Relaxed structures: CdSnAs2

Biaxial strain was applied to CdSnAs2 in the (100) plane. Positive strain is tensile. The atoms and the rest of the lattice relaxed, so that the only stress is the imposed one.

CdSnAs2 (I-42d), relaxed in r2SCAN+rVV10 (our DFT code):
{"group": "I-42d", "cell": {"a": 6.115, "c": 11.968}, "sites": [["As", "8d", 0.246, 0.75, 0.625], ["Cd", "4a", 0, 0, 0], ["Sn", "4b", 0, 0, 0.5]]}

CdSnAs2 (I-42d), -0.5% biaxial strain in the (100) plane, relaxed in r2SCAN (our DFT code):
{"group": "I2_12_12_1", "cell": {"a": 6.113, "b": 6.179, "c": 11.967}, "sites": [["As", "4a", 0.2461, 0.5, 0.25], ["As", "4b", 0.25, 0.0052, 0], ["Cd", "4c", 0, 0.25, 0.6246], ["Sn", "4c", 0, 0.25, 0.1252]]}

CdSnAs2 (I-42d), -0.5% biaxial strain in the (100) plane, relaxed in PBEsol (our DFT code):
{"group": "I2_12_12_1", "cell": {"a": 6.073, "b": 6.139, "c": 11.942}, "sites": [["As", "4a", 0.2496, 0.5, 0.25], ["As", "4b", 0.25, 0.0018, 0], ["Cd", "4c", 0, 0.25, 0.6246], ["Sn", "4c", 0, 0.25, 0.1253]]}

CdSnAs2 (I-42d), -0.5% biaxial strain in the (100) plane, relaxed in r2SCAN+rVV10 (our DFT code):
{"group": "I2_12_12_1", "cell": {"a": 6.085, "b": 6.151, "c": 11.907}, "sites": [["As", "4a", 0.2467, 0.5, 0.25], ["As", "4b", 0.25, 0.0047, 0], ["Cd", "4c", 0, 0.25, 0.6246], ["Sn", "4c", 0, 0.25, 0.1253]]}

CdSnAs2 (I-42d), -0.5% biaxial strain in the (100) plane, relaxed in HSE06 (VASP):
{"group": "I2_12_12_1", "cell": {"a": 6.097, "b": 6.162, "c": 11.982}, "sites": [["As", "4a", 0.2443, 0.5, 0.25], ["As", "4b", 0.25, 0.007, 0], ["Cd", "4c", 0, 0.25, 0.6246], ["Sn", "4c", 0, 0.25, 0.1253]]}

CdSnAs2 (I-42d), -0.5% biaxial strain in the (100) plane, relaxed in HISS (our DFT code):
{"group": "I2_12_12_1", "cell": {"a": 6.072, "b": 6.138, "c": 11.888}, "sites": [["As", "4a", 0.2438, 0.5, 0.25], ["As", "4b", 0.25, 0.0075, 0], ["Cd", "4c", 0, 0.25, 0.6246], ["Sn", "4c", 0, 0.25, 0.1253]]}

CdSnAs2 (I-42d), -1% biaxial strain in the (100) plane, relaxed in r2SCAN (our DFT code):
{"group": "I2_12_12_1", "cell": {"a": 6.082, "b": 6.213, "c": 11.907}, "sites": [["As", "4a", 0.2468, 0.5, 0.25], ["As", "4b", 0.25, 0.0059, 0], ["Cd", "4c", 0, 0.25, 0.6242], ["Sn", "4c", 0, 0.25, 0.1255]]}

CdSnAs2 (I-42d), -1% biaxial strain in the (100) plane, relaxed in PBEsol (our DFT code):
{"group": "I2_12_12_1", "cell": {"a": 6.042, "b": 6.175, "c": 11.882}, "sites": [["As", "4a", 0.2496, 0.5, 0.75], ["As", "4b", 0.25, 0.0027, 0], ["Cd", "4c", 0, 0.25, 0.6242], ["Sn", "4c", 0, 0.25, 0.1256]]}

CdSnAs2 (I-42d), -1% biaxial strain in the (100) plane, relaxed in r2SCAN+rVV10 (our DFT code):
{"group": "I2_12_12_1", "cell": {"a": 6.054, "b": 6.187, "c": 11.848}, "sites": [["As", "4a", 0.2475, 0.5, 0.25], ["As", "4b", 0.25, 0.0055, 0], ["Cd", "4c", 0, 0.25, 0.6241], ["Sn", "4c", 0, 0.25, 0.1256]]}

CdSnAs2 (I-42d), -1% biaxial strain in the (100) plane, relaxed in HSE06 (VASP):
{"group": "I2_12_12_1", "cell": {"a": 6.066, "b": 6.197, "c": 11.922}, "sites": [["As", "4a", 0.245, 0.5, 0.25], ["As", "4b", 0.25, 0.0077, 0], ["Cd", "4c", 0, 0.25, 0.6242], ["Sn", "4c", 0, 0.25, 0.1255]]}

CdSnAs2 (I-42d), -1% biaxial strain in the (100) plane, relaxed in HISS (our DFT code):
{"group": "I2_12_12_1", "cell": {"a": 6.042, "b": 6.171, "c": 11.828}, "sites": [["As", "4a", 0.2445, 0.5, 0.25], ["As", "4b", 0.25, 0.0081, 0], ["Cd", "4c", 0, 0.25, 0.6242], ["Sn", "4c", 0, 0.25, 0.1255]]}

CdSnAs2 (I-42d), -1.5% biaxial strain in the (100) plane, relaxed in r2SCAN (our DFT code):
{"group": "I2_12_12_1", "cell": {"a": 6.052, "b": 6.247, "c": 11.847}, "sites": [["As", "4a", 0.2476, 0.5, 0.25], ["As", "4b", 0.25, 0.0066, 0], ["Cd", "4c", 0, 0.25, 0.6237], ["Sn", "4c", 0, 0.25, 0.1258]]}

CdSnAs2 (I-42d), -1.5% biaxial strain in the (100) plane, relaxed in PBEsol (our DFT code):
{"group": "I2_12_12_1", "cell": {"a": 6.012, "b": 6.21, "c": 11.822}, "sites": [["As", "4a", 0.2489, 0.5, 0.75], ["As", "4b", 0.25, 0.0034, 0], ["Cd", "4c", 0, 0.25, 0.6237], ["Sn", "4c", 0, 0.25, 0.1259]]}

CdSnAs2 (I-42d), -1.5% biaxial strain in the (100) plane, relaxed in SG4 (VASP):
{"group": "I2_12_12_1", "cell": {"a": 6.013, "b": 6.215, "c": 11.799}, "sites": [["As", "4a", 0.2495, 0.5, 0.75], ["As", "4b", 0.25, 0.0045, 0], ["Cd", "4c", 0, 0.25, 0.6235], ["Sn", "4c", 0, 0.25, 0.126]]}

CdSnAs2 (I-42d), -1.5% biaxial strain in the (100) plane, relaxed in r2SCAN+rVV10 (our DFT code):
{"group": "I2_12_12_1", "cell": {"a": 6.024, "b": 6.222, "c": 11.788}, "sites": [["As", "4a", 0.2483, 0.5, 0.25], ["As", "4b", 0.25, 0.0062, 0], ["Cd", "4c", 0, 0.25, 0.6236], ["Sn", "4c", 0, 0.25, 0.1259]]}

CdSnAs2 (I-42d), -1.5% biaxial strain in the (100) plane, relaxed in HSE06 (VASP):
{"group": "I2_12_12_1", "cell": {"a": 6.036, "b": 6.231, "c": 11.862}, "sites": [["As", "4a", 0.2457, 0.5, 0.25], ["As", "4b", 0.25, 0.0083, 0], ["Cd", "4c", 0, 0.25, 0.6238], ["Sn", "4c", 0, 0.25, 0.1258]]}

CdSnAs2 (I-42d), -1.5% biaxial strain in the (100) plane, relaxed in HISS (our DFT code):
{"group": "I2_12_12_1", "cell": {"a": 6.011, "b": 6.204, "c": 11.768}, "sites": [["As", "4a", 0.2452, 0.5, 0.25], ["As", "4b", 0.25, 0.0087, 0], ["Cd", "4c", 0, 0.25, 0.6238], ["Sn", "4c", 0, 0.25, 0.1258]]}

CdSnAs2 (I-42d), -1.5% biaxial strain in the (100) plane, relaxed in LDA (SIESTA):
{"group": "I2_12_12_1", "cell": {"a": 5.956, "b": 6.155, "c": 11.762}, "sites": [["As", "4a", 0.2448, 0.5, 0.75], ["As", "4b", 0.25, 0.0001, 0.5], ["Cd", "4c", 0, 0.25, 0.6236], ["Sn", "4c", 0, 0.25, 0.126]]}

CdSnAs2 (I-42d), -1.5% biaxial strain in the (100) plane, other dimensions held, relaxed in r2SCAN (our DFT code):
{"group": "I2_12_12_1", "cell": {"a": 6.052, "b": 6.144, "c": 11.847}, "sites": [["As", "4a", 0.247, 0.5, 0.25], ["As", "4b", 0.25, 0.005, 0], ["Cd", "4c", 0, 0.25, 0.6244], ["Sn", "4c", 0, 0.25, 0.1254]]}

CdSnAs2 (I-42d), -1.5% biaxial strain in the (100) plane, other dimensions held, relaxed in PBEsol (our DFT code):
{"group": "I2_12_12_1", "cell": {"a": 6.012, "b": 6.103, "c": 11.822}, "sites": [["As", "4a", 0.2495, 0.5, 0.75], ["As", "4b", 0.25, 0.0017, 0], ["Cd", "4c", 0, 0.25, 0.6244], ["Sn", "4c", 0, 0.25, 0.1254]]}

CdSnAs2 (I-42d), -1.5% biaxial strain in the (100) plane, other dimensions held, relaxed in r2SCAN+rVV10 (our DFT code):
{"group": "I2_12_12_1", "cell": {"a": 6.024, "b": 6.115, "c": 11.788}, "sites": [["As", "4a", 0.2477, 0.5, 0.25], ["As", "4b", 0.25, 0.0045, 0], ["Cd", "4c", 0, 0.25, 0.6243], ["Sn", "4c", 0, 0.25, 0.1255]]}

CdSnAs2 (I-42d), -1.5% biaxial strain in the (100) plane, other dimensions held, relaxed in HSE06 (VASP):
{"group": "I2_12_12_1", "cell": {"a": 6.036, "b": 6.127, "c": 11.862}, "sites": [["As", "4a", 0.2456, 0.5, 0.25], ["As", "4b", 0.25, 0.0064, 0], ["Cd", "4c", 0, 0.25, 0.6244], ["Sn", "4c", 0, 0.25, 0.1254]]}

CdSnAs2 (I-42d), -1.5% biaxial strain in the (100) plane, other dimensions held, relaxed in HISS (our DFT code):
{"group": "I2_12_12_1", "cell": {"a": 6.011, "b": 6.103, "c": 11.768}, "sites": [["As", "4a", 0.2449, 0.5, 0.25], ["As", "4b", 0.25, 0.007, 0], ["Cd", "4c", 0, 0.25, 0.6244], ["Sn", "4c", 0, 0.25, 0.1254]]}
